Relaxed structures: LiGe2N3

In LiGe2N3, a fraction x of the Li atoms was replaced by Na. Every composition used one cell of 24 atoms with 4 of these sites, and the atoms and the lattice relaxed.

LiGe2N3 (Cmc21), relaxed in r2SCAN (VASP):
{"group": "Cmc2_1", "cell": {"a": 9.592, "b": 5.541, "c": 5.074}, "sites": [["Ge", "8b", 0.1633, 0.167, 0.0135], ["Li", "4a", 0, 0.3418, 0.5083], ["N", "4a", 0, 0.3005, 0.9097], ["N", "8b", 0.1863, 0.1492, 0.3827]]}

LiGe2N3 (Cmc21), relaxed in PBE (CP2K):
{"group": "Cmc2_1", "cell": {"a": 9.634, "b": 5.58, "c": 5.108}, "sites": [["Ge", "8b", 0.163, 0.167, 0.0128], ["Li", "4a", 0, 0.3423, 0.5096], ["N", "4a", 0, 0.3005, 0.9104], ["N", "8b", 0.1861, 0.1493, 0.3823]]}

NaLi3Ge8N12 (Cm), relaxed in PBE (CP2K):
{"group": "Cm", "cell": {"a": 11.72, "b": 9.749, "c": 5.665, "beta": 118.89}, "sites": [["Ge", "4b", 0.2429, 0.1624, 0.4104], ["Ge", "4b", 0.2437, 0.3349, 0.9058], ["Ge", "4b", 0.491, 0.1635, 0.3273], ["Ge", "4b", 0.4947, 0.3341, 0.8332], ["Li", "2a", 0.2441, 0, 0.9004], ["Li", "2a", 0.489, 0, 0.8342], ["Li", "2a", 0.4984, 0.5, 0.3349], ["N", "2a", 0.0325, 0.5, 0.2347], ["N", "2a", 0.0375, 0, 0.7427], ["N", "2a", 0.2898, 0, 0.5861], ["N", "2a", 0.3023, 0.5, 0.0639], ["N", "4b", 0.0596, 0.3126, 0.7074], ["N", "4b", 0.0598, 0.1901, 0.2097], ["N", "4b", 0.3074, 0.1906, 0.1646], ["N", "4b", 0.3137, 0.2991, 0.6754], ["Na", "2a", 0.2605, 0.5, 0.4153]]}

NaLiGe4N6 (Cm), relaxed in PBEsol (VASP):
{"group": "Cm", "cell": {"a": 5.67, "b": 9.74, "c": 5.089, "beta": 90.05}, "sites": [["Ge", "4b", 0.1591, 0.1664, 0.0161], ["Ge", "4b", 0.3373, 0.3352, 0.5139], ["Li", "2a", 0.1623, 0.5, 0.0134], ["N", "2a", 0.2412, 0.5, 0.4039], ["N", "2a", 0.2914, 0, 0.9493], ["N", "4b", 0.1326, 0.205, 0.3754], ["N", "4b", 0.3521, 0.3085, 0.8791], ["Na", "2a", 0.3432, 0, 0.4851]]}

NaLiGe4N6 (Cm), relaxed in r2SCAN (VASP):
{"group": "Cm", "cell": {"a": 5.688, "b": 9.784, "c": 5.112, "beta": 90.04}, "sites": [["Ge", "4b", 0.1598, 0.1664, 0.0162], ["Ge", "4b", 0.3371, 0.3353, 0.5141], ["Li", "2a", 0.162, 0.5, 0.0134], ["N", "2a", 0.2385, 0.5, 0.4042], ["N", "2a", 0.2925, 0, 0.9478], ["N", "4b", 0.1336, 0.2039, 0.3758], ["N", "4b", 0.3524, 0.3086, 0.8793], ["Na", "2a", 0.3411, 0, 0.4843]]}

NaLiGe4N6 (Cm), relaxed in PBE (CP2K):
{"group": "Cm", "cell": {"a": 5.739, "b": 9.831, "c": 5.151, "beta": 90.02}, "sites": [["Ge", "4b", 0.1589, 0.1662, 0.0163], ["Ge", "4b", 0.3373, 0.3355, 0.5141], ["Li", "2a", 0.162, 0.5, 0.0159], ["N", "2a", 0.2407, 0.5, 0.4046], ["N", "2a", 0.2925, 0, 0.949], ["N", "4b", 0.1327, 0.2048, 0.3759], ["N", "4b", 0.3516, 0.3092, 0.8794], ["Na", "2a", 0.3438, 0, 0.4797]]}

NaGe2N3 (Cmc21), relaxed in PBEsol (VASP):
{"group": "Cmc2_1", "cell": {"a": 9.886, "b": 5.79, "c": 5.131}, "sites": [["Ge", "8b", 0.168, 0.1564, 0.0168], ["N", "4a", 0, 0.2577, 0.9459], ["N", "8b", 0.2088, 0.1325, 0.3725], ["Na", "4a", 0, 0.3382, 0.4858]]}
